Monoclinic NbMnTe4 from first principles

This crystal was derived from IrMnTe4 (P2/m) by replacing Ir by Nb.

Structure relaxed by r2SCAN+rVV10 in our DFT code. Also run on that structure: the hybrid HSE06 (our DFT code). Relaxed separately: rVV10 (our DFT code).

Computing times, on virtual CPUs of a shared AMD EPYC server
Method | k-points | One run
r2SCAN+rVV10 (our DFT code) | 7×10×6 | 1.8 min on 2 CPUs
rVV10 (our DFT code) | 7×10×6 | 82 s on 2 CPUs
r2SCAN+SOC (VASP) | 7×10×6 | not given
HSE06 (our DFT code) | 6×8×5 | 86 s on 8 CPUs
PBEsol+DMFT (w2dynamics) | 10×6×6 | not given
One run is the wall time to compute the 6-atom cell from scratch, at fixed geometry with those k-points, plus any analysis of its bands, orbitals and charges, which differs between methods. DMFT's k-points and times are for primitive cells, which can have fewer atoms, and one run covers its bands and all the iterations of its loop.

A machine-learned potential finds that this structure, once disturbed, distorts and gains at least 20 meV per atom. r2SCAN+rVV10 tends to overstate a metal's moments. The formation energy's elemental references include antiferromagnetic fcc Mn. HSE06 tends to make a metal's bands too wide and its moments too large, so a GGA is often nearer to measurement. Bulk NbMnTe4 was computed with parallel spins. At its relaxed geometry under rVV10, the lower of two antiparallel starts ends about 25 meV per magnetic atom higher, and no other order was tried.

Formation energy (eV/atom): r2SCAN+rVV10 gives −0.430, rVV10 gives −0.212
Spin moment per atom (μB): r2SCAN+rVV10 gives 0.69, HSE06 gives 0.71, rVV10 gives 0.58
Volume per atom (Å³): r2SCAN+rVV10 gives 27.70, rVV10 gives 27.95
Bulk modulus (GPa): rVV10 gives 30

It has no band gap in r2SCAN+rVV10, and the states at the Fermi level are mainly Te p and Nb d. It has none in HSE06 either. r2SCAN-L in the program VASP has no result, as it failed a test of convergence. Dynamical mean-field theory (PBEsol+DMFT in w2dynamics; U = 6 eV and J = 0.76 eV on Mn d; U = 3 eV and J = 0.48 eV on Nb d; a static U of 2 eV on Te p) describes the paramagnet at 600 K. Such results depend on U and J, and some true Mott insulators stay metals. The paramagnet is a bad metal, in which d electrons of Mn scatter too strongly to form quasiparticles, so it has no mass enhancement. It has unscreened d moments of up to 3.5 μB.

At 0 K, r2SCAN+rVV10 finds no imaginary vibration at the zone centre.

The crystal is monoclinic (P2/m). Its primitive cell in extended XYZ format, in Å:
6
Lattice="6.407 0 -0.0227 0 3.7993 0 -0.0347 0 6.828" pbc="T T T"
Mn 0 0 0
Te 1.693 0 2.273
Te 4.679 0 4.532
Te 1.558 1.9 5.727
Te 4.814 1.9 1.078
Nb -0.017 1.9 3.414